Relaxed structures: Co3NiSi2

In Co3NiSi2, one Co atom in 12 (site 2 of 3) was replaced by Fe, Pd or Ir. All runs used one cell of 24 atoms, in which the atoms and the lattice relaxed.

Co3NiSi2 (Pmn21), spin-polarized, relaxed in r2SCAN:
{"group": "Pmn2_1", "cell": {"a": 3.703, "b": 4.861, "c": 7.005}, "sites": [["Co", "2a", 0, 0.2903, 0.719], ["Co", "2a", 0, 0.419, 0.0612], ["Co", "2a", 0, 0.7907, 0.7821], ["Ni", "2a", 0, 0.9242, 0.4379], ["Si", "2a", 0, 0.454, 0.3917], ["Si", "2a", 0, 0.9475, 0.108]]}

Co3NiSi2 (Pmn21), spin-polarized, relaxed in PBEsol:
{"group": "Pmn2_1", "cell": {"a": 3.66, "b": 4.854, "c": 7.003}, "sites": [["Co", "2a", 0, 0.2908, 0.7158], ["Co", "2a", 0, 0.4221, 0.0638], ["Co", "2a", 0, 0.7912, 0.7853], ["Ni", "2a", 0, 0.9204, 0.4357], ["Si", "2a", 0, 0.4513, 0.3915], ["Si", "2a", 0, 0.9512, 0.1078]]}

Fe substituting for Co (site 2 of 3) in Co3NiSi2 (Pmn21), 1 in 12, spin-polarized, relaxed in r2SCAN:
24
Lattice="-3.7053 4.8708 0.0137 -3.7053 -4.8708 -0.0137 3.7053 0.0198 7.0316" pbc="T T T"
Co -3.705 -2.843 0.432
Co -3.706 2.028 0.445
Si -3.703 -0.285 0.738
Si -0.002 -0.285 0.738
Co -1.853 3.463 1.536
Co -1.853 -1.395 1.561
Fe -5.558 1.044 1.885
Co -1.853 1.037 2
Si -3.719 -2.619 2.765
Si -3.692 2.252 2.778
Ni -3.737 -0.329 3.078
Ni 0.031 -0.329 3.078
Co -1.853 -2.015 3.94
Co -1.853 2.835 3.968
Si -1.853 0.278 4.253
Si 1.853 0.234 4.351
Co -0.007 -3.446 5.052
Co 0.007 1.425 5.065
Co -3.709 -1.016 5.493
Co 0.003 -1.016 5.493
Si -1.853 -2.2 6.262
Si -1.853 2.67 6.291
Ni -1.853 0.361 6.555
Ni 1.853 0.386 6.623

Fe substituting for Co (site 2 of 3) in Co3NiSi2 (Pmn21), 1 in 12, spin-polarized, relaxed in PBEsol:
24
Lattice="-3.6616 4.8579 -0.0059 -3.6616 -4.8579 0.0059 3.6616 -0.0084 7.0004" pbc="T T T"
Co -3.663 -2.809 0.447
Co -3.661 2.049 0.441
Si -3.66 -0.234 0.758
Si -0.001 -0.234 0.758
Co -1.831 -1.413 1.508
Co -1.831 3.449 1.506
Fe -5.492 1.017 1.984
Co -1.831 1.017 1.999
Si -3.661 -2.669 2.745
Si -3.662 2.189 2.739
Ni -3.654 -0.398 3.053
Ni -0.008 -0.398 3.053
Co -1.831 2.798 3.948
Co -1.831 -2.058 3.96
Si -1.831 0.232 4.249
Si 1.831 0.229 4.246
Co 0.001 -3.456 5.017
Co -0.001 1.402 5.011
Co -3.661 -1.023 5.499
Co -0.001 -1.023 5.499
Si -1.831 -2.197 6.246
Si -1.831 2.664 6.244
Ni -1.831 0.385 6.548
Ni 1.831 0.38 6.548

Pd substituting for Co (site 2 of 3) in Co3NiSi2 (Pmn21), 1 in 12, spin-polarized, relaxed in r2SCAN:
24
Lattice="-3.7208 4.936 0.0216 -3.7208 -4.936 -0.0216 3.7208 0.0309 7.0264" pbc="T T T"
Co -3.729 -2.871 0.415
Co -3.712 2.065 0.436
Si -3.707 -0.28 0.727
Si -0.014 -0.28 0.727
Co -1.86 -1.385 1.496
Co -1.86 3.462 1.505
Pd -5.581 1.038 2.047
Co -1.86 1.045 2.003
Si -3.769 -2.606 2.749
Si -3.672 2.33 2.77
Ni -3.707 -0.362 3.082
Ni -0.014 -0.362 3.082
Co -1.86 -1.981 3.933
Co -1.86 2.877 3.978
Si -1.86 0.298 4.278
Si 1.86 0.178 4.37
Co -0.021 -3.478 5.009
Co 0.021 1.458 5.03
Co -3.728 -1.012 5.506
Co 0.008 -1.012 5.506
Si -1.86 -2.232 6.232
Si -1.86 2.678 6.267
Ni -1.86 0.371 6.558
Ni 1.86 0.432 6.61

Pd substituting for Co (site 2 of 3) in Co3NiSi2 (Pmn21), 1 in 12, spin-polarized, relaxed in PBEsol:
24
Lattice="-3.6819 4.9244 0.0156 -3.6819 -4.9244 -0.0156 3.6819 0.0223 7.0223" pbc="T T T"
Co -3.702 -2.852 0.426
Co -3.662 2.072 0.441
Si -3.668 -0.268 0.725
Si -0.014 -0.268 0.725
Co -1.841 -1.379 1.5
Co -1.841 3.46 1.489
Pd -5.523 1.036 2.034
Co -1.841 1.047 2.021
Si -3.734 -2.614 2.749
Si -3.63 2.311 2.764
Ni -3.662 -0.381 3.073
Ni -0.02 -0.381 3.073
Co -1.841 -2.018 3.952
Co -1.841 2.866 3.992
Si -1.841 0.262 4.272
Si 1.841 0.182 4.356
Co -0.013 -3.48 4.993
Co 0.013 1.445 5.009
Co 0.015 -1.022 5.52
Co -0.015 3.902 5.535
Si -1.841 -2.218 6.228
Si -1.841 2.678 6.274
Ni -1.841 0.379 6.539
Ni 1.841 0.434 6.594

Ir substituting for Co (site 2 of 3) in Co3NiSi2 (Pmn21), 1 in 12, spin-polarized, relaxed in r2SCAN:
24
Lattice="-3.7195 4.9344 0.0036 -3.7195 -4.9344 -0.0036 3.7195 0.0052 7.0265" pbc="T T T"
Co -3.72 -2.86 0.415
Co -3.718 2.074 0.418
Si -3.711 -0.26 0.74
Si -0.008 -0.26 0.74
Co -1.86 -1.384 1.494
Co -1.86 3.466 1.52
Ir -1.86 -3.888 2.036
Co -1.86 1.039 1.987
Si -3.754 -2.644 2.762
Si -3.685 2.29 2.765
Ni -3.696 -0.398 3.08
Ni -0.023 -0.398 3.08
Co -1.86 -2.012 3.951
Co -1.86 2.844 3.961
Si 1.86 0.177 4.326
Si -1.86 0.265 4.277
Co -0.013 -3.498 5.044
Co 0.013 1.436 5.048
Co -3.724 -1.031 5.504
Co 0.005 -1.031 5.504
Si -1.86 -2.248 6.246
Si -1.86 2.68 6.255
Ni -1.86 0.363 6.566
Ni 1.86 0.403 6.597

Ir substituting for Co (site 2 of 3) in Co3NiSi2 (Pmn21), 1 in 12, spin-polarized, relaxed in PBEsol:
24
Lattice="-3.6819 4.9143 0.0033 -3.6819 -4.9143 -0.0033 3.6819 0.0048 7.029" pbc="T T T"
Co -3.689 -2.834 0.434
Co -3.675 2.08 0.437
Si -3.669 -0.253 0.731
Si -0.013 -0.253 0.731
Co -1.841 -1.384 1.486
Co -1.841 3.461 1.498
Ir -1.841 -3.87 2.024
Co -1.841 1.036 2.012
Si -3.73 -2.644 2.768
Si -3.634 2.271 2.771
Ni -3.658 -0.405 3.068
Ni -0.024 -0.405 3.068
Co -1.841 -2.041 3.974
Co -1.841 2.83 3.99
Si -1.841 0.244 4.27
Si 1.841 0.18 4.325
Co -0.006 -3.489 5.026
Co 0.006 1.425 5.03
Co -3.689 -1.03 5.524
Co 0.007 -1.03 5.524
Si -1.841 -2.222 6.249
Si -1.841 2.681 6.267
Ni -1.841 0.378 6.549
Ni 1.841 0.416 6.585
